Relaxed structures: Ag2Cu4Al

The amount of Ni in Ag2Cu4Al was varied, by putting it in place of one Cu atom (site 3 of 4) in cells of 28 and 7 atoms. In each cell the atoms and the lattice relaxed.

Ag2Cu4Al (R3m), relaxed in PBEsol (our DFT code):
{"group": "R3m", "cell": {"a": 2.724, "c": 44.356}, "sites": [["Ag", "3a", 0, 0, 0.7125], ["Ag", "3a", 0, 0, 0.8594], ["Al", "3a", 0, 0, 0.1407], ["Cu", "3a", 0, 0, 0.2861], ["Cu", "3a", 0, 0, 0.4291], ["Cu", "3a", 0, 0, 0.5759], ["Cu", "3a", 0, 0, 0.9963]]}

Ag2Cu4Al (R3m), relaxed in SG4 (VASP):
{"group": "R3m", "cell": {"a": 2.723, "c": 44.48}, "sites": [["Ag", "3a", 0, 0, 0.1407], ["Ag", "3a", 0, 0, 0.2874], ["Al", "3a", 0, 0, 0.8592], ["Cu", "3a", 0, 0, 0.0036], ["Cu", "3a", 0, 0, 0.4243], ["Cu", "3a", 0, 0, 0.571], ["Cu", "3a", 0, 0, 0.7139]]}

Ni substituting for Cu (site 3 of 4) in Ag2Cu4Al (R3m), 6.25% Ni, relaxed in PBEsol (our DFT code):
{"group": "R3m", "cell": {"a": 5.448, "c": 44.201}, "sites": [["Ag", "3a", 0, 0, 0.1406], ["Ag", "3a", 0, 0, 0.2875], ["Ag", "9b", 0.0009, 0.5004, 0.1403], ["Ag", "9b", 0.1667, 0.3334, 0.6209], ["Al", "3a", 0, 0, 0.8589], ["Al", "9b", 0.1667, 0.3335, 0.1925], ["Cu", "3a", 0, 0, 0.0041], ["Cu", "3a", 0, 0, 0.5709], ["Cu", "3a", 0, 0, 0.7139], ["Cu", "9b", 0, 0.5, 0.0039], ["Cu", "9b", 0.0004, 0.5002, 0.5709], ["Cu", "9b", 0.1669, 0.3338, 0.7574], ["Cu", "9b", 0.1682, 0.3365, 0.0475], ["Ni", "3a", 0, 0, 0.4239]]}

Ni substituting for Cu (site 3 of 4) in Ag2Cu4Al (R3m), 6.25% Ni, relaxed in SG4 (VASP):
{"group": "R3m", "cell": {"a": 5.446, "c": 44.332}, "sites": [["Ag", "3a", 0, 0, 0.6407], ["Ag", "3a", 0, 0, 0.7874], ["Ag", "9b", 0.0009, 0.5004, 0.6403], ["Ag", "9b", 0.1667, 0.3334, 0.1209], ["Al", "3a", 0, 0, 0.3588], ["Al", "9b", 0.1667, 0.3335, 0.6924], ["Cu", "3a", 0, 0, 0.071], ["Cu", "3a", 0, 0, 0.2139], ["Cu", "3a", 0, 0, 0.504], ["Cu", "9b", 0.0001, 0.5, 0.5037], ["Cu", "9b", 0.0004, 0.5002, 0.0709], ["Cu", "9b", 0.1668, 0.3337, 0.2576], ["Cu", "9b", 0.1682, 0.3364, 0.5475], ["Ni", "3a", 0, 0, 0.924]]}

Ni substituting for Cu (site 3 of 4) in Ag2Cu4Al (R3m), 25% Ni, spin-polarized, relaxed in PBEsol (our DFT code):
7
Lattice="-2.7077 0 0 1.3539 -2.345 0 1.3539 0.7817 14.739" pbc="T T T"
Ag 0 -1.563 2.019
Cu -1.354 -0.782 4.242
Al 0 0 6.246
Ag 0 -1.563 8.552
Ni 1.354 -0.782 10.726
Cu 0 0 12.618
Cu 0 -1.563 14.552
